Relaxed structures from a DFT study of C on O's site in TeO2 (P41212)

They can include metastable forms and reference structures, such as a clean host or a free molecule. Learned potentials proposed many of the starting structures, and made any amorphous part.

A periodic cell (CO31Te16, charge -2), relaxed in r2SCAN:
48
Lattice="-9.6885 0 0 0 -9.6885 0 -4.8443 -4.8443 7.7035" pbc="T T T"
Te -9.576 -9.584 0.021
Te -4.727 -9.56 0.036
O -7.889 -1.28 0.389
O -8.007 -6.115 0.486
O -3.098 -6.047 0.494
O -3.075 -1.203 0.481
O -8.931 -3.658 1.351
O -4.1 -3.583 1.373
O -4.117 -8.491 1.464
C -9.131 -8.571 1.747
Te -7.393 -2.348 1.846
Te -2.567 -2.302 1.922
Te -7.54 -7.272 1.964
Te -2.544 -7.119 1.954
O -6.141 -10.353 2.433
O -6.118 -5.307 2.411
O -11.084 -10.347 2.48
O -10.926 -5.502 2.476
O -8.614 -11.452 3.161
O -3.762 -11.463 3.29
O -3.714 -6.522 3.291
Te -9.637 -9.612 3.447
O -8.469 -6.548 3.495
Te -4.994 -9.847 3.833
Te -5.016 -4.907 3.83
Te -9.803 -4.938 3.886
O -11.396 -8.347 4.246
O -6.641 -8.574 4.355
O -6.66 -3.654 4.412
O -11.339 -3.599 4.389
O -5.553 -6.142 5.159
O -5.519 -10.949 5.266
O -10.381 -6.006 5.332
O -10.296 -10.958 5.567
Te -11.956 -7.38 5.74
Te -7.17 -12.218 5.826
Te -11.784 -12.093 5.818
Te -7.099 -7.406 5.774
O -13.189 -9.088 6.243
O -8.341 -9.011 6.336
O -13.339 -4.151 6.332
O -8.475 -4.109 6.321
O -10.818 -7.978 7.128
O -5.899 -7.967 7.119
O -6.063 -12.775 7.236
O -10.928 -12.925 7.333
Te -14.343 -9.617 7.64
Te -9.531 -9.578 7.665

A periodic cell (CO31Te16), relaxed in r2SCAN:
48
Lattice="-9.6885 0 0 0 -9.6885 0 -4.8443 -4.8443 7.7035" pbc="T T T"
Te -9.558 -4.742 0.009
Te -4.7 -4.678 0.017
Te -4.696 -9.604 0.068
O -3.104 -5.975 0.532
O -7.834 -5.91 0.475
O -8 -1.151 0.629
O -2.93 -0.942 0.769
C -9.003 -8.346 1.347
O -4.097 -3.435 1.333
O -4.302 -8.347 1.413
O -9.07 -3.591 1.42
Te -2.645 -7.133 1.939
Te -7.225 -7.031 1.89
Te -7.449 -2.369 1.965
Te -2.547 -2.295 2.022
O -9.852 -8.385 2.22
O -6.006 -5.288 2.342
O -10.893 -5.603 2.398
O -6.125 -10.443 2.47
O -8.32 -6.459 3.338
O -8.534 -11.599 3.421
O -3.684 -11.47 3.432
O -3.706 -6.542 3.365
Te -9.793 -5.068 3.831
Te -10.13 -10.163 3.903
Te -5.05 -9.852 3.889
Te -4.98 -4.919 3.874
O -11.633 -8.694 4.328
O -6.655 -8.591 4.346
O -11.47 -3.747 4.329
O -6.638 -3.691 4.365
O -10.342 -6.27 5.168
O -5.619 -6.139 5.158
O -5.563 -10.973 5.311
O -10.471 -11.139 5.551
Te -12.001 -7.489 5.725
Te -12.039 -12.405 5.799
Te -7.165 -12.279 5.789
Te -7.192 -7.488 5.77
O -13.334 -4.483 6.09
O -8.409 -9.054 6.299
O -13.331 -9.017 6.279
O -8.481 -4.179 6.33
O -5.987 -12.906 7.14
O -10.87 -7.999 7.147
O -6.032 -8.004 7.176
O -11.057 -13.101 7.269
Te -4.777 -4.928 7.509

A periodic cell (CO31Te16, charge +2), relaxed in r2SCAN:
48
Lattice="-9.6885 0 0 0 -9.6885 0 -4.8443 -4.8443 7.7035" pbc="T T T"
Te -9.504 -9.499 0.004
Te -4.657 -4.638 0.004
O -7.613 -5.982 0.196
O -3.099 -6.004 0.483
O -2.988 -1.208 0.461
O -7.934 -1.065 0.591
O -4.101 -8.52 1.342
Te -6.533 -7.01 1.403
O -8.961 -3.564 1.414
O -4.137 -3.548 1.439
C -8.564 -8.008 1.55
Te -2.617 -7.098 1.95
Te -2.528 -2.29 1.977
Te -7.398 -2.231 1.995
O -10.937 -10.346 2.489
O -6.142 -10.314 2.487
O -9.254 -7.651 2.464
O -11.022 -5.469 2.491
O -6.673 -5.63 2.902
O -3.929 -6.629 3.209
O -3.691 -11.433 3.337
O -8.557 -11.48 3.413
Te -4.99 -9.787 3.881
Te -5.16 -4.995 3.936
Te -9.975 -4.827 3.905
Te -9.873 -9.869 3.973
O -6.555 -8.479 4.349
O -11.459 -8.551 4.411
O -11.443 -3.652 4.38
O -6.531 -3.592 4.472
O -10.266 -6.133 5.21
O -5.496 -10.871 5.345
O -10.423 -10.999 5.383
O -5.474 -6.102 5.432
Te -12.081 -12.187 5.808
Te -11.951 -7.38 5.796
Te -7.091 -7.405 5.784
Te -7.095 -12.172 5.881
O -13.346 -4.174 6.183
O -8.413 -9.013 6.257
O -13.31 -8.866 6.257
O -8.39 -4.15 6.264
O -10.993 -12.925 7.186
O -6.049 -8.035 7.248
O -10.821 -7.917 7.209
O -5.97 -12.721 7.306
Te -14.361 -9.478 7.69
Te -9.392 -4.875 7.671

A periodic cell (CO31Te16, charge +4), relaxed in r2SCAN:
48
Lattice="-9.6885 0 0 0 -9.6885 0 -4.8443 -4.8443 7.7035" pbc="T T T"
Te -9.425 -4.751 0.077
Te -4.779 -4.741 0.068
O -7.88 -6.111 0.428
O -3.064 -1.179 0.417
O -3.136 -6.029 0.491
C -8.099 -9.198 0.752
O -8.346 -10.35 1.193
O -4.138 -8.462 1.416
O -8.973 -3.601 1.486
O -4.125 -3.625 1.474
Te -7.247 -7.195 1.867
Te -2.604 -7.087 1.937
Te -2.514 -2.242 1.91
Te -7.339 -2.369 2.346
O -10.965 -10.265 2.35
O -6.116 -5.252 2.443
O -11.096 -5.482 2.471
O -6.071 -10.493 2.573
O -8.722 -6.901 3.006
O -3.82 -6.497 3.314
O -3.603 -11.434 3.368
O -8.613 -11.47 3.612
Te -4.757 -4.77 3.594
Te -9.919 -9.735 3.805
Te -9.813 -5.135 3.804
Te -4.948 -9.839 3.941
O -6.69 -3.324 4.097
O -6.62 -8.593 4.315
O -11.534 -8.545 4.338
O -11.335 -3.789 4.49
O -10.275 -6.286 5.213
O -10.455 -10.842 5.287
O -5.462 -5.617 5.294
O -5.531 -10.926 5.372
Te -11.817 -12.154 5.724
Te -7.282 -12.049 5.68
Te -7.327 -7.655 5.775
Te -11.924 -7.453 5.834
O -8.391 -4.135 6.181
O -8.445 -9.159 6.288
O -13.176 -9.031 6.341
O -6.053 -12.95 6.901
O -6.002 -7.885 7.083
Te -5.569 -5.093 7.12
O -10.744 -12.693 7.194
O -10.743 -7.958 7.215
O -13.414 -13.781 7.261
Te -9.52 -14.321 7.634

A periodic cell (CO31Te16, charge -1, atomic moments summing to 0.6 μB), relaxed in r2SCAN:
48
Lattice="-9.6885 0 0 0 -9.6885 0 -4.8443 -4.8443 7.7035" pbc="T T T"
Te -9.541 -4.786 0.011
Te -4.674 -4.686 0.049
Te -4.726 -9.593 0.079
O -3.098 -5.98 0.529
O -7.849 -5.919 0.465
O -7.922 -1.294 0.472
O -2.943 -0.93 0.748
C -8.994 -8.396 1.408
O -4.322 -8.353 1.426
O -9.048 -3.64 1.426
O -4.052 -3.438 1.359
Te -7.337 -7.144 1.861
Te -2.611 -7.131 1.946
Te -7.421 -2.4 1.929
Te -2.506 -2.245 2.026
O -10.006 -8.414 2.258
O -5.975 -5.29 2.343
O -6.109 -10.438 2.438
O -10.883 -5.596 2.384
O -8.535 -11.553 3.313
O -8.341 -6.469 3.346
O -3.667 -11.438 3.422
O -3.658 -6.505 3.373
Te -9.787 -5.079 3.83
Te -10.112 -10.05 3.866
Te -5.057 -9.843 3.877
Te -4.99 -4.922 3.872
O -11.659 -8.683 4.346
O -11.463 -3.724 4.327
O -6.668 -8.611 4.364
O -6.683 -3.722 4.381
O -10.359 -6.267 5.166
O -5.6 -6.171 5.154
O -5.557 -10.997 5.276
O -10.488 -11.115 5.538
Te -12.027 -12.366 5.791
Te -7.181 -12.284 5.796
Te -12.022 -7.479 5.753
Te -7.16 -7.472 5.781
O -13.323 -4.448 6.128
O -13.334 -9.03 6.279
O -8.394 -9.033 6.336
O -8.531 -4.15 6.329
O -10.867 -8.012 7.141
O -6.035 -12.895 7.154
O -6.01 -7.981 7.187
O -11.086 -13.074 7.295
Te -14.378 -4.871 7.611

A periodic cell (CO31Te16, charge +1, atomic moments summing to 0.7 μB), relaxed in r2SCAN:
48
Lattice="-9.6885 0 0 0 -9.6885 0 -4.8443 -4.8443 7.7035" pbc="T T T"
Te -9.524 -9.541 0.058
O -7.568 -5.897 0.192
O -3.086 -6.015 0.448
O -3.05 -1.24 0.467
O -7.92 -1.13 0.567
O -4.1 -8.526 1.345
Te -6.437 -6.919 1.445
O -8.951 -3.602 1.422
O -4.166 -3.611 1.42
C -8.595 -7.867 1.498
Te -2.605 -7.093 1.934
Te -7.392 -2.266 1.99
Te -2.576 -2.336 1.966
O -9.273 -7.556 2.446
O -10.983 -10.382 2.492
O -6.135 -10.355 2.495
O -11.074 -5.437 2.501
O -6.661 -5.577 2.956
O -3.921 -6.623 3.184
O -3.73 -11.494 3.334
O -8.562 -11.493 3.391
Te -9.883 -9.864 3.934
Te -4.995 -9.799 3.885
Te -9.996 -4.818 3.909
Te -5.127 -4.975 3.959
O -6.522 -8.496 4.345
O -11.457 -8.527 4.39
O -11.453 -3.65 4.41
O -6.514 -3.595 4.508
O -10.282 -6.121 5.216
O -10.419 -10.973 5.36
O -5.49 -10.878 5.362
O -5.404 -6.139 5.401
Te -11.969 -7.38 5.792
Te -7.055 -7.416 5.791
Te -12.103 -12.192 5.865
Te -7.103 -12.176 5.9
O -8.377 -8.965 6.217
O -13.312 -8.878 6.233
O -13.347 -4.147 6.241
O -8.415 -4.153 6.267
O -10.96 -12.892 7.198
O -6.02 -8.058 7.248
O -10.836 -7.905 7.199
O -6.008 -12.739 7.329
Te -9.502 -9.517 7.643
Te -14.303 -9.538 7.695
Te -9.431 -4.864 7.675

A periodic cell (CO31Te16, charge +3, atomic moments summing to 0.7 μB), relaxed in r2SCAN:
48
Lattice="-9.6885 0 0 0 -9.6885 0 -4.8443 -4.8443 7.7035" pbc="T T T"
Te -9.518 -4.627 0.004
Te -4.636 -4.636 0.027
O -7.629 -5.989 0.337
O -3.046 -5.956 0.513
O -2.981 -1.153 0.502
O -7.998 -1.107 0.553
O -4.158 -8.436 1.342
C -8.73 -8.108 1.427
Te -6.528 -7.059 1.436
O -8.981 -3.58 1.456
O -4.148 -3.53 1.452
Te -2.603 -7.055 1.984
Te -2.519 -2.264 2.006
Te -7.429 -2.236 1.974
O -9.397 -7.746 2.324
O -10.951 -10.365 2.506
O -6.16 -10.296 2.478
O -11.016 -5.468 2.539
O -6.463 -5.552 2.811
O -3.894 -6.582 3.276
O -8.559 -11.483 3.426
O -3.694 -11.436 3.374
Te -4.997 -9.796 3.874
Te -5.042 -4.89 3.924
Te -9.944 -4.821 3.943
Te -9.872 -9.892 3.973
O -6.529 -8.393 4.346
O -11.442 -8.551 4.393
O -11.387 -3.608 4.422
O -6.541 -3.569 4.392
O -10.252 -6.138 5.233
O -5.541 -10.852 5.346
O -10.404 -10.973 5.427
O -5.433 -5.906 5.526
Te -7.108 -12.187 5.827
Te -12.054 -12.138 5.828
Te -11.928 -7.411 5.803
Te -7.127 -7.446 5.833
O -13.247 -4.192 6.168
O -8.425 -4.157 6.245
O -8.363 -9.003 6.276
O -13.266 -8.912 6.291
O -5.955 -12.858 7.189
O -10.78 -7.946 7.202
O -10.971 -12.83 7.251
O -5.996 -7.98 7.261
Te -4.756 -4.836 7.442
Te -9.393 -4.853 7.698

A periodic cell (CO31Te16, charge +3, atomic moments summing to 0.7 μB), relaxed in r2SCAN:
48
Lattice="-9.6885 0 0 0 -9.6885 0 -4.8443 -4.8443 7.7035" pbc="T T T"
Te -4.742 -4.836 0.06
Te -9.425 -4.732 0.062
O -7.919 -6.056 0.414
O -3.059 -6.168 0.458
O -3.318 -1.349 0.515
C -8.078 -9.009 0.8
O -8.56 -9.937 1.538
O -4.093 -8.558 1.515
O -4.047 -3.818 1.526
O -9.027 -3.603 1.507
Te -7.306 -7.154 1.88
Te -2.587 -7.138 1.99
Te -2.574 -2.244 1.989
O -6.185 -5.109 2.317
Te -7.45 -2.28 2.325
O -11.136 -10.254 2.389
O -6.095 -10.481 2.569
O -11.156 -5.477 2.557
O -8.794 -6.865 3.007
O -3.928 -6.512 3.213
O -3.709 -11.482 3.428
Te -4.826 -4.776 3.524
O -8.766 -11.467 3.596
Te -9.944 -9.774 3.755
Te -9.823 -5.105 3.829
Te -4.95 -9.809 3.913
O -6.729 -3.22 3.988
O -6.685 -8.595 4.265
O -11.569 -8.419 4.318
O -11.293 -3.775 4.562
O -5.784 -5.759 5.025
O -10.58 -10.758 5.272
O -10.226 -6.246 5.27
O -5.514 -10.831 5.397
Te -7.424 -7.663 5.708
Te -11.795 -12.186 5.846
Te -7.095 -12.123 5.752
Te -11.867 -7.423 5.875
O -8.343 -9.247 6.339
O -8.204 -4.184 6.333
O -13.187 -8.966 6.356
O -5.641 -13.08 6.563
Te -5.574 -5.354 6.914
O -6.006 -7.762 6.965
O -10.511 -12.517 7.207
O -10.669 -8.034 7.207
O -12.745 -14.001 7.279
Te -9.481 -14.319 7.667

A periodic cell (CO31Te16, charge +4), relaxed in HSE06:
48
Lattice="-9.6885 0 0 0 -9.6885 0 -4.8443 -4.8443 7.7035" pbc="T T T"
Te -4.752 -4.757 0.04
Te -9.419 -4.736 0.084
O -7.891 -6.112 0.432
O -3.117 -6.081 0.442
O -3.139 -1.219 0.47
C -8.15 -9.119 0.745
O -8.373 -10.25 1.174
O -4.142 -8.471 1.412
O -4.102 -3.727 1.487
O -8.956 -3.647 1.525
Te -7.257 -7.18 1.853
Te -2.604 -7.113 1.904
Te -2.52 -2.222 1.946
O -11.007 -10.28 2.368
Te -7.355 -2.384 2.384
O -11.076 -5.538 2.453
O -6.141 -5.26 2.466
O -6.111 -10.493 2.611
O -8.696 -6.898 3.025
O -3.808 -6.485 3.26
O -3.634 -11.466 3.382
Te -4.731 -4.782 3.53
O -8.65 -11.449 3.582
Te -9.946 -9.741 3.801
Te -9.817 -5.171 3.787
Te -4.973 -9.852 3.953
O -6.727 -3.292 4.086
O -11.525 -8.55 4.34
O -6.534 -8.514 4.343
O -11.324 -3.788 4.452
O -10.288 -6.295 5.206
O -10.464 -10.841 5.271
O -5.398 -5.577 5.295
O -5.607 -10.897 5.379
Te -11.795 -12.181 5.707
Te -7.31 -12.043 5.686
Te -7.271 -7.653 5.817
Te -11.891 -7.48 5.844
O -8.343 -4.156 6.225
O -8.42 -9.141 6.284
O -13.173 -9.011 6.359
O -6.06 -12.891 6.895
O -5.976 -7.919 7.129
Te -5.538 -5.012 7.077
O -10.744 -12.737 7.155
O -10.718 -7.988 7.214
O -13.455 -13.7 7.262
Te -9.494 -14.351 7.643

A periodic cell (CO31Te16, charge +3, net moment 1 μB), relaxed in HSE06:
48
Lattice="-9.6885 0 0 0 -9.6885 0 -4.8443 -4.8443 7.7035" pbc="T T T"
Te -9.466 -4.642 0.014
Te -4.658 -4.644 0.011
O -7.615 -5.95 0.398
O -3.101 -5.987 0.505
O -3.007 -1.198 0.486
O -8.027 -1.142 0.51
O -4.108 -8.475 1.376
O -4.158 -3.569 1.438
C -8.816 -8.062 1.455
Te -6.449 -6.969 1.473
O -8.987 -3.585 1.462
Te -7.453 -2.223 1.94
Te -2.633 -7.029 1.992
Te -2.547 -2.277 2.002
O -9.409 -7.631 2.326
O -10.98 -10.407 2.51
O -6.163 -10.324 2.476
O -11.048 -5.429 2.536
O -6.478 -5.557 2.934
O -3.908 -6.549 3.279
O -8.567 -11.473 3.398
O -3.723 -11.46 3.355
Te -9.88 -9.925 3.942
Te -5.007 -9.829 3.86
Te -9.969 -4.814 3.933
Te -5.038 -4.836 3.923
O -11.437 -8.564 4.387
O -6.501 -8.413 4.368
O -11.379 -3.601 4.447
O -6.509 -3.536 4.389
O -10.242 -6.156 5.188
O -5.543 -10.852 5.348
O -10.392 -10.973 5.41
O -5.389 -5.815 5.585
Te -7.09 -12.183 5.827
Te -11.899 -7.418 5.782
Te -12.019 -12.154 5.862
Te -7.152 -7.539 5.852
O -13.226 -4.158 6.185
O -8.361 -9.039 6.263
O -13.244 -8.888 6.312
O -8.412 -4.133 6.258
O -5.947 -12.892 7.157
O -10.744 -7.94 7.17
O -10.945 -12.81 7.266
O -5.994 -8.032 7.253
Te -4.801 -4.897 7.32
Te -9.368 -14.519 7.699

A periodic cell (CO31Te16, charge +2), relaxed in HSE06:
48
Lattice="-9.6885 0 0 0 -9.6885 0 -4.8443 -4.8443 7.7035" pbc="T T T"
Te -9.482 -9.485 0.006
Te -4.647 -4.626 0.003
O -7.582 -5.911 0.24
O -3.126 -6.006 0.496
O -2.985 -1.202 0.463
O -7.933 -1.047 0.599
O -4.066 -8.529 1.356
Te -6.562 -7.006 1.392
O -8.964 -3.535 1.405
O -4.119 -3.529 1.412
C -8.572 -8.01 1.546
Te -2.634 -7.083 1.954
Te -2.537 -2.288 1.972
Te -7.412 -2.208 1.992
O -9.258 -7.65 2.439
O -10.941 -10.368 2.497
O -6.121 -10.33 2.477
O -11.042 -5.46 2.507
O -6.694 -5.654 2.908
O -3.922 -6.625 3.224
O -3.685 -11.431 3.328
O -8.542 -11.45 3.411
Te -4.988 -9.808 3.875
Te -5.191 -5.026 3.938
Te -9.989 -4.834 3.908
Te -9.896 -9.885 3.973
O -6.547 -8.495 4.34
O -11.447 -8.552 4.41
O -11.437 -3.657 4.403
O -6.537 -3.612 4.48
O -10.264 -6.14 5.199
O -5.499 -10.886 5.326
O -10.442 -11.013 5.37
O -5.503 -6.114 5.426
Te -12.077 -12.19 5.803
Te -11.935 -7.396 5.794
Te -7.077 -7.447 5.777
Te -7.074 -12.184 5.88
O -13.349 -4.163 6.19
O -8.419 -9.018 6.254
O -13.304 -8.857 6.253
O -8.402 -4.124 6.276
O -11.03 -12.896 7.201
O -6.043 -8.064 7.235
O -10.817 -7.926 7.199
O -5.967 -12.726 7.301
Te -14.334 -9.455 7.691
Te -9.353 -4.868 7.689

A periodic cell (CO31Te16), relaxed in HSE06:
48
Lattice="-9.6885 0 0 0 -9.6885 0 -4.8443 -4.8443 7.7035" pbc="T T T"
Te -9.552 -4.721 0.005
Te -4.687 -4.662 0.014
Te -4.689 -9.581 0.069
O -3.126 -5.968 0.543
O -7.86 -5.915 0.466
O -8.011 -1.155 0.629
O -2.94 -0.945 0.776
O -4.071 -3.444 1.349
C -9.03 -8.336 1.353
O -4.297 -8.336 1.41
O -9.065 -3.589 1.416
Te -2.659 -7.115 1.94
Te -7.259 -7.029 1.873
Te -7.465 -2.354 1.967
Te -2.571 -2.296 2.014
O -9.874 -8.375 2.216
O -6.006 -5.317 2.345
O -10.9 -5.614 2.408
O -6.124 -10.458 2.481
O -8.329 -6.464 3.322
O -8.539 -11.595 3.412
O -3.675 -11.464 3.427
O -3.694 -6.535 3.37
Te -9.802 -5.087 3.827
Te -10.132 -10.169 3.916
Te -5.058 -9.869 3.893
Te -4.995 -4.938 3.87
O -11.434 -3.734 4.334
O -11.635 -8.71 4.354
O -6.634 -8.6 4.354
O -6.623 -3.7 4.37
O -5.623 -6.151 5.147
O -10.342 -6.28 5.156
O -5.564 -10.981 5.309
O -10.465 -11.14 5.556
Te -11.981 -7.497 5.727
Te -12.013 -12.409 5.791
Te -7.144 -12.294 5.786
Te -7.17 -7.493 5.759
O -13.331 -4.463 6.094
O -13.338 -8.989 6.288
O -8.409 -9.033 6.313
O -8.484 -4.166 6.335
O -5.991 -12.919 7.13
O -10.865 -8.005 7.149
O -6.033 -8.002 7.167
O -11.051 -13.11 7.256
Te -4.757 -4.912 7.505

A periodic cell (CO31Te16, charge -1, net moment 1 μB), relaxed in HSE06:
48
Lattice="-9.6885 0 0 0 -9.6885 0 -4.8443 -4.8443 7.7035" pbc="T T T"
Te -9.536 -4.764 0.009
Te -4.663 -4.672 0.044
Te -4.72 -9.561 0.072
O -7.893 -5.934 0.466
O -7.944 -1.291 0.481
O -3.118 -5.958 0.552
O -2.955 -0.946 0.743
C -9.029 -8.412 1.438
O -4.303 -8.339 1.416
O -9.044 -3.633 1.42
O -4.033 -3.434 1.359
Te -7.388 -7.149 1.861
Te -2.618 -7.109 1.948
Te -7.44 -2.387 1.931
Te -2.546 -2.26 2.001
O -10.028 -8.424 2.241
O -5.956 -5.313 2.348
O -6.107 -10.448 2.445
O -10.895 -5.591 2.398
O -8.534 -11.559 3.314
O -8.362 -6.47 3.339
O -3.656 -11.434 3.409
O -3.644 -6.514 3.383
Te -9.798 -5.082 3.831
Te -10.115 -10.045 3.896
Te -5.069 -9.854 3.876
Te -4.994 -4.946 3.873
O -11.429 -3.715 4.334
O -11.65 -8.69 4.363
O -6.648 -8.613 4.362
O -6.654 -3.731 4.387
O -5.601 -6.193 5.144
O -10.366 -6.258 5.163
O -5.561 -10.999 5.269
O -10.485 -11.11 5.55
Te -11.997 -12.361 5.779
Te -7.157 -12.298 5.789
Te -11.998 -7.485 5.758
Te -7.142 -7.476 5.769
O -13.325 -4.436 6.134
O -13.329 -9.007 6.293
O -8.392 -9.022 6.345
O -8.527 -4.141 6.326
O -6.034 -12.899 7.145
O -10.854 -8.012 7.141
O -6.016 -7.992 7.174
O -11.066 -13.081 7.269
Te -14.37 -4.869 7.603

A periodic cell (CO31Te16, charge -2), relaxed in HSE06:
48
Lattice="-9.6885 0 0 0 -9.6885 0 -4.8443 -4.8443 7.7035" pbc="T T T"
Te -9.582 -9.584 0.014
Te -4.718 -9.534 0.033
O -7.912 -1.289 0.382
O -8.059 -6.131 0.502
O -3.108 -6.043 0.514
O -3.082 -1.192 0.487
O -8.923 -3.662 1.351
O -4.092 -3.575 1.368
O -4.11 -8.48 1.458
C -9.123 -8.595 1.738
Te -7.408 -2.332 1.837
Te -2.583 -2.282 1.919
Te -7.568 -7.264 1.965
Te -2.555 -7.11 1.96
O -6.145 -10.359 2.431
O -6.088 -5.316 2.408
O -11.072 -10.374 2.502
O -10.923 -5.51 2.482
O -8.606 -11.433 3.149
O -3.766 -11.453 3.284
O -3.703 -6.516 3.299
Te -9.635 -9.619 3.434
O -8.471 -6.535 3.476
Te -5.01 -9.862 3.826
Te -5.019 -4.918 3.83
Te -9.819 -4.948 3.889
O -11.384 -8.344 4.249
O -6.628 -8.569 4.352
O -6.646 -3.655 4.419
O -11.33 -3.609 4.399
O -5.565 -6.139 5.158
O -5.534 -10.947 5.257
O -10.387 -6.008 5.328
O -10.301 -10.966 5.556
Te -11.937 -7.393 5.737
Te -7.153 -12.233 5.83
Te -11.751 -12.098 5.816
Te -7.084 -7.417 5.767
O -13.187 -9.082 6.255
O -8.335 -9.002 6.343
O -8.475 -4.099 6.321
O -13.357 -4.141 6.355
O -10.809 -7.986 7.12
O -5.906 -7.971 7.115
O -6.076 -12.792 7.244
O -10.916 -12.929 7.326
Te -14.337 -9.602 7.638
Te -9.515 -9.558 7.67

A periodic cell (CO31Te16, charge +1, net moment 1 μB), relaxed in HSE06:
48
Lattice="-9.6885 0 0 0 -9.6885 0 -4.8443 -4.8443 7.7035" pbc="T T T"
Te -9.409 -4.68 0
Te -9.52 -9.549 0.056
O -7.542 -5.797 0.256
O -3.11 -6.024 0.45
O -3.064 -1.241 0.468
O -7.93 -1.124 0.569
O -4.073 -8.535 1.361
Te -6.454 -6.875 1.44
O -8.951 -3.578 1.423
O -4.15 -3.606 1.39
C -8.618 -7.86 1.49
Te -2.629 -7.078 1.934
Te -2.592 -2.336 1.959
Te -7.408 -2.247 1.988
O -9.267 -7.546 2.426
O -11.004 -10.401 2.486
O -6.136 -10.362 2.497
O -11.101 -5.424 2.515
O -6.655 -5.561 2.962
O -3.925 -6.611 3.187
O -3.736 -11.506 3.322
O -8.567 -11.48 3.38
Te -9.914 -9.891 3.921
Te -5.004 -9.822 3.885
Te -10.011 -4.83 3.905
Te -5.133 -4.984 3.967
O -11.442 -8.533 4.386
O -6.506 -8.511 4.35
O -11.454 -3.668 4.436
O -6.511 -3.616 4.528
O -10.275 -6.134 5.194
O -10.443 -10.993 5.331
O -5.496 -10.897 5.349
O -5.413 -6.145 5.394
Te -11.95 -7.399 5.787
Te -7.017 -7.447 5.794
Te -12.097 -12.218 5.853
Te -7.085 -12.188 5.907
O -8.379 -8.962 6.222
O -13.294 -8.872 6.234
O -13.348 -4.142 6.254
O -8.421 -4.133 6.282
O -10.982 -12.86 7.208
O -6.001 -8.086 7.24
O -10.822 -7.91 7.184
O -6.01 -12.749 7.331
Te -9.494 -9.508 7.629
Te -9.404 -4.85 7.69

A periodic cell (CO31Te16, charge +3, net moment 1 μB), relaxed in HSE06:
48
Lattice="-9.6885 0 0 0 -9.6885 0 -4.8443 -4.8443 7.7035" pbc="T T T"
Te -4.712 -4.824 0.062
Te -9.406 -4.729 0.075
O -7.974 -6.091 0.407
O -3.059 -6.174 0.464
O -3.307 -1.317 0.529
C -8.099 -9.005 0.796
O -8.58 -9.914 1.516
O -4.1 -8.541 1.509
O -4.023 -3.822 1.517
O -9.01 -3.656 1.539
Te -7.347 -7.175 1.864
Te -2.597 -7.134 1.992
Te -2.584 -2.217 1.995
O -6.159 -5.117 2.292
O -11.149 -10.259 2.414
Te -7.459 -2.274 2.351
O -11.146 -5.497 2.549
O -6.124 -10.484 2.591
O -8.794 -6.878 3.018
O -3.899 -6.499 3.23
O -3.733 -11.477 3.413
Te -4.834 -4.796 3.509
O -8.769 -11.444 3.594
Te -9.971 -9.769 3.773
Te -9.84 -5.12 3.828
Te -4.964 -9.824 3.915
O -6.753 -3.217 3.976
O -6.65 -8.576 4.271
O -11.552 -8.422 4.336
O -11.279 -3.778 4.557
O -5.784 -5.757 5.014
O -10.599 -10.761 5.268
O -10.245 -6.243 5.269
O -5.531 -10.842 5.384
Te -7.088 -12.139 5.746
Te -7.414 -7.658 5.692
Te -11.776 -12.211 5.849
Te -11.848 -7.433 5.889
O -8.32 -9.229 6.348
O -8.194 -4.176 6.343
O -13.172 -8.953 6.386
O -5.649 -13.098 6.534
O -6.003 -7.699 6.939
Te -5.568 -5.366 6.894
O -10.498 -12.527 7.192
O -10.653 -8.041 7.204
O -12.74 -13.983 7.282
Te -9.464 -14.305 7.669

A periodic cell (CO31Te16, charge +4), relaxed in DD-RSH-CAM:
48
Lattice="-9.6885 0 0 0 -9.6885 0 -4.8443 -4.8443 7.7035" pbc="T T T"
Te -4.51 -9.653 0.031
Te -4.677 -4.894 0.04
Te -9.344 -4.701 0.063
O -7.801 -6.039 0.39
O -3.081 -6.225 0.461
O -3.173 -1.433 0.607
C -8.389 -8.956 0.755
O -8.808 -9.81 1.534
O -4.084 -8.66 1.523
O -4.115 -3.968 1.579
O -8.909 -3.671 1.562
Te -7.364 -7.206 1.781
Te -2.581 -7.116 1.988
Te -2.571 -2.271 2.149
Te -7.518 -2.221 2.239
O -6.214 -10.338 2.516
O -6.263 -5.287 2.499
O -11.211 -10.35 2.581
O -11.165 -5.552 2.551
O -8.841 -6.863 2.887
O -3.906 -6.527 3.196
O -3.865 -11.453 3.377
O -8.739 -11.39 3.529
Te -4.827 -4.842 3.478
Te -9.775 -5.238 3.749
Te -9.989 -9.751 3.827
Te -5.001 -9.71 3.76
O -6.716 -3.068 3.829
O -6.545 -8.415 4.313
O -11.515 -8.468 4.397
O -11.212 -3.731 4.42
O -10.2 -6.276 5.213
O -10.482 -10.818 5.312
O -5.704 -10.642 5.262
O -5.665 -5.619 5.272
Te -7.117 -11.875 5.49
Te -11.651 -12.283 5.786
Te -7.219 -7.738 5.886
Te -11.771 -7.462 5.929
O -5.729 -12.78 6.398
O -8.257 -9.29 6.371
O -13.085 -8.919 6.429
O -7.874 -4.359 6.596
Te -5.892 -4.876 6.945
O -10.448 -12.85 7.078
O -5.873 -7.996 7.117
O -13.369 -13.922 7.215
O -10.529 -8.096 7.165
